Relaxed structures: CdZn5Se6

In CdZn5Se6, one Se atom in 18 (site 1 of 6) was replaced by P or Te. All runs used one cell of 36 atoms, in which the atoms and the lattice relaxed.

CdZn5Se6 (Cm), relaxed in r2SCAN:
{"group": "Cm", "cell": {"a": 15.078, "b": 4.045, "c": 9.686, "beta": 105.62}, "sites": [["Cd", "2a", 0.0537, 0.5, 0.1094], ["Se", "2a", 0.0974, 0, 0.5676], ["Se", "2a", 0.1645, 0, 0.1884], ["Se", "2a", 0.2644, 0.5, 0.9015], ["Se", "2a", 0.3178, 0.5, 0.516], ["Se", "2a", 0.4253, 0, 0.2453], ["Se", "2a", 0.4825, 0, 0.8306], ["Zn", "2a", 0.1122, 0.5, 0.7189], ["Zn", "2a", 0.2235, 0, 0.4487], ["Zn", "2a", 0.2801, 0, 0.0542], ["Zn", "2a", 0.3865, 0.5, 0.7743], ["Zn", "2a", 0.4422, 0.5, 0.3952]]}

CdZn5Se6 (Cm), relaxed in PBEsol:
{"group": "Cm", "cell": {"a": 14.981, "b": 4.02, "c": 9.625, "beta": 105.63}, "sites": [["Cd", "2a", 0.0537, 0.5, 0.1095], ["Se", "2a", 0.0973, 0, 0.5677], ["Se", "2a", 0.1643, 0, 0.1882], ["Se", "2a", 0.2643, 0.5, 0.9014], ["Se", "2a", 0.3178, 0.5, 0.5159], ["Se", "2a", 0.4253, 0, 0.2451], ["Se", "2a", 0.4826, 0, 0.831], ["Zn", "2a", 0.1122, 0.5, 0.7191], ["Zn", "2a", 0.2234, 0, 0.4487], ["Zn", "2a", 0.2801, 0, 0.0538], ["Zn", "2a", 0.3866, 0.5, 0.7746], ["Zn", "2a", 0.4423, 0.5, 0.395]]}

CdZn5Se6 (Cm), relaxed in r2SCAN+D3(BJ):
{"group": "Cm", "cell": {"a": 14.999, "b": 4.021, "c": 9.634, "beta": 105.65}, "sites": [["Cd", "2a", 0.0534, 0.5, 0.1092], ["Se", "2a", 0.0974, 0, 0.5676], ["Se", "2a", 0.1645, 0, 0.1883], ["Se", "2a", 0.2645, 0.5, 0.9015], ["Se", "2a", 0.3177, 0.5, 0.516], ["Se", "2a", 0.4253, 0, 0.2455], ["Se", "2a", 0.4826, 0, 0.8303], ["Zn", "2a", 0.1124, 0.5, 0.719], ["Zn", "2a", 0.2234, 0, 0.4487], ["Zn", "2a", 0.2801, 0, 0.054], ["Zn", "2a", 0.3865, 0.5, 0.7745], ["Zn", "2a", 0.4422, 0.5, 0.3955]]}

P substituting for Se (site 1 of 6) in CdZn5Se6 (Cm), 1 in 18, relaxed in r2SCAN:
36
Lattice="-7.5345 -6.0205 0.0059 7.5345 -6.0205 -0.0059 -2.6305 0 9.3247" pbc="T T T"
Zn 4.077 -7.895 0.436
Zn 4.077 -4.146 0.436
Zn -3.461 -6.02 0.502
Cd 0.497 -10.025 0.998
Cd 0.524 -6.02 1.014
Cd 0.497 -2.016 0.998
Se 2.002 -8.037 1.757
Se -5.553 -6.02 1.755
Se 2.002 -4.004 1.757
Se -1.782 -10.031 2.274
Se -1.769 -6.02 2.28
Se -1.782 -2.01 2.274
Zn -1.909 -8.029 3.692
Zn 5.633 -6.02 3.675
Zn -1.909 -4.012 3.692
Zn 2.176 -8.009 4.187
Zn -5.348 -6.02 4.183
Zn 2.176 -4.032 4.187
Se -4.099 -8.031 4.817
Se 3.456 -6.02 4.822
Se -4.099 -4.01 4.817
Se -0.027 -8.008 5.294
Se -7.55 -6.02 5.292
Se -0.027 -4.033 5.294
Zn -0.191 -10.024 6.701
Zn -0.191 -2.017 6.701
Zn -0.096 -6.02 6.822
Zn -3.749 -8.032 7.236
Zn -3.749 -4.009 7.236
Zn 3.645 -6.02 7.289
Se -2.441 -10.05 7.727
Se -2.436 -6.02 7.739
Se -2.441 -1.991 7.727
Se -5.922 -8.045 8.416
P 1.617 -6.02 8.395
Se -5.922 -3.996 8.416

P substituting for Se (site 1 of 6) in CdZn5Se6 (Cm), 1 in 18, relaxed in PBEsol:
36
Lattice="-7.4864 -5.9806 0.0075 7.4864 -5.9806 -0.0075 -2.6157 0 9.2654" pbc="T T T"
Zn 4.051 -7.845 0.428
Zn 4.051 -4.116 0.428
Zn -3.439 -5.981 0.497
Cd 0.492 -9.957 0.993
Cd 0.521 -5.981 1.009
Cd 0.492 -2.004 0.993
Se 1.989 -7.984 1.743
Se -5.521 -5.981 1.743
Se 1.989 -3.977 1.743
Se -1.772 -9.964 2.255
Se -1.757 -5.981 2.264
Se -1.772 -1.997 2.255
Zn 5.599 -5.981 3.647
Zn -1.896 -7.977 3.668
Zn -1.896 -3.984 3.668
Zn 2.159 -7.955 4.16
Zn -5.317 -5.981 4.158
Zn 2.159 -4.006 4.16
Se -4.073 -7.979 4.788
Se 3.437 -5.981 4.792
Se -4.073 -3.983 4.788
Se -0.029 -7.953 5.261
Se -7.504 -5.981 5.261
Se -0.029 -4.008 5.261
Zn -0.19 -9.956 6.66
Zn -0.19 -2.005 6.66
Zn -0.101 -5.981 6.777
Zn -3.727 -7.979 7.195
Zn 3.624 -5.981 7.243
Zn -3.727 -3.982 7.195
Se -2.426 -9.986 7.68
Se -2.42 -5.981 7.694
Se -2.426 -1.975 7.68
P 1.604 -5.981 8.339
Se -5.886 -7.993 8.365
Se -5.886 -3.968 8.365

P substituting for Se (site 1 of 6) in CdZn5Se6 (Cm), 1 in 18, relaxed in r2SCAN+D3(BJ):
36
Lattice="-7.4953 -5.9869 0.0101 7.4953 -5.9869 -0.0101 -2.6221 0 9.27" pbc="T T T"
Zn 4.054 -7.853 0.429
Zn 4.054 -4.121 0.429
Zn -3.444 -5.987 0.501
Cd 0.488 -9.969 0.99
Cd 0.519 -5.987 1.007
Cd 0.488 -2.005 0.99
Se 1.992 -7.994 1.744
Se -5.525 -5.987 1.745
Se 1.992 -3.98 1.744
Se -1.776 -9.974 2.263
Se -1.761 -5.987 2.27
Se -1.776 -1.999 2.263
Zn -1.903 -7.984 3.674
Zn 5.601 -5.987 3.651
Zn -1.903 -3.989 3.674
Zn 2.161 -7.964 4.162
Zn -5.325 -5.987 4.161
Zn 2.161 -4.01 4.162
Se -4.081 -7.986 4.79
Se 3.437 -5.987 4.791
Se -4.081 -3.987 4.79
Se -0.029 -7.962 5.262
Se -7.512 -5.987 5.265
Se -0.029 -4.012 5.262
Zn -0.19 -9.967 6.662
Zn -0.19 -2.007 6.662
Zn -0.101 -5.987 6.781
Zn -3.734 -7.989 7.198
Zn 3.624 -5.987 7.244
Zn -3.734 -3.985 7.198
Se -2.429 -9.996 7.677
Se -2.426 -5.987 7.69
Se -2.429 -1.978 7.677
P 1.606 -5.987 8.344
Se -5.893 -8 8.371
Se -5.893 -3.974 8.371

Te substituting for Se (site 1 of 6) in CdZn5Se6 (Cm), 1 in 18, relaxed in r2SCAN:
36
Lattice="-7.5656 -6.0945 -0.0034 7.5656 -6.0945 0.0034 -2.6298 0 9.3741" pbc="T T T"
Zn -3.47 -6.094 0.512
Zn 4.073 -8.228 0.587
Zn 4.073 -3.961 0.587
Cd 0.511 -10.173 1.016
Cd 0.537 -6.094 1.023
Cd 0.511 -2.016 1.016
Se 1.96 -8.146 1.792
Se -5.575 -6.094 1.765
Se 1.96 -4.043 1.792
Se -1.766 -10.14 2.318
Se -1.772 -6.094 2.299
Se -1.766 -2.049 2.318
Zn -1.915 -8.12 3.706
Zn 5.663 -6.094 3.689
Zn -1.915 -4.069 3.706
Zn 2.199 -8.127 4.217
Zn -5.369 -6.094 4.203
Zn 2.199 -4.062 4.217
Se -4.118 -8.125 4.837
Se 3.469 -6.094 4.801
Se -4.118 -4.064 4.837
Se -0.027 -8.132 5.305
Se -7.583 -6.094 5.317
Se -0.027 -4.057 5.305
Zn -0.172 -10.149 6.733
Zn -0.285 -6.094 6.67
Zn -0.172 -2.04 6.733
Zn 3.937 -6.094 7.19
Zn -3.762 -8.131 7.255
Zn -3.762 -4.058 7.255
Se -2.412 -10.136 7.776
Se -2.485 -6.094 7.791
Se -2.412 -2.053 7.776
Se -5.933 -8.102 8.453
Te 1.641 -6.094 8.457
Se -5.933 -4.087 8.453

Te substituting for Se (site 1 of 6) in CdZn5Se6 (Cm), 1 in 18, relaxed in PBEsol:
36
Lattice="-7.5173 -6.0565 -0.0031 7.5173 -6.0565 0.0031 -2.6133 0 9.3127" pbc="T T T"
Zn -3.446 -6.056 0.505
Zn 4.048 -8.177 0.579
Zn 4.048 -3.936 0.579
Cd 0.508 -10.11 1.011
Cd 0.534 -6.056 1.017
Cd 0.508 -2.003 1.011
Se 1.945 -8.095 1.778
Se -5.54 -6.056 1.752
Se 1.945 -4.018 1.778
Se -1.753 -10.078 2.301
Se -1.759 -6.056 2.281
Se -1.753 -2.035 2.301
Zn -1.901 -8.069 3.68
Zn 5.628 -6.056 3.664
Zn -1.901 -4.044 3.68
Zn 2.184 -8.077 4.19
Zn -5.336 -6.056 4.177
Zn 2.184 -4.036 4.19
Se -4.091 -8.074 4.805
Se 3.446 -6.056 4.769
Se -4.091 -4.039 4.805
Se -0.027 -8.081 5.271
Se -7.537 -6.056 5.284
Se -0.027 -4.032 5.271
Zn -0.284 -6.056 6.628
Zn -0.172 -10.086 6.691
Zn -0.172 -2.027 6.691
Zn 3.912 -6.056 7.146
Zn -3.737 -8.081 7.21
Zn -3.737 -4.032 7.21
Se -2.398 -10.073 7.73
Se -2.469 -6.056 7.744
Se -2.398 -2.04 7.73
Se -5.896 -8.052 8.397
Te 1.629 -6.056 8.4
Se -5.896 -4.061 8.397

Te substituting for Se (site 1 of 6) in CdZn5Se6 (Cm), 1 in 18, relaxed in r2SCAN+D3(BJ):
36
Lattice="-7.5249 -6.0585 -0.0009 7.5249 -6.0585 0.0009 -2.6187 0 9.3235" pbc="T T T"
Zn -3.451 -6.059 0.51
Zn 4.051 -8.181 0.582
Zn 4.051 -3.936 0.582
Cd 0.502 -10.114 1.008
Cd 0.531 -6.059 1.016
Cd 0.502 -2.003 1.008
Se 1.948 -8.099 1.781
Se -5.545 -6.059 1.757
Se 1.948 -4.018 1.781
Se -1.758 -10.08 2.308
Se -1.764 -6.059 2.288
Se -1.758 -2.037 2.308
Zn -1.907 -8.071 3.689
Zn 5.631 -6.059 3.669
Zn -1.907 -4.046 3.689
Zn 2.185 -8.079 4.194
Zn -5.343 -6.059 4.182
Zn 2.185 -4.038 4.194
Se -4.098 -8.076 4.812
Se 3.448 -6.059 4.773
Se -4.098 -4.041 4.812
Se -0.027 -8.084 5.275
Se -7.544 -6.059 5.29
Se -0.027 -4.033 5.275
Zn -0.284 -6.059 6.634
Zn -0.17 -10.089 6.696
Zn -0.17 -2.028 6.696
Zn -3.744 -8.083 7.218
Zn 3.915 -6.059 7.15
Zn -3.744 -4.034 7.218
Se -2.399 -10.076 7.731
Se -2.473 -6.059 7.746
Se -2.399 -2.041 7.731
Se -5.903 -8.054 8.409
Te 1.631 -6.059 8.41
Se -5.903 -4.063 8.409
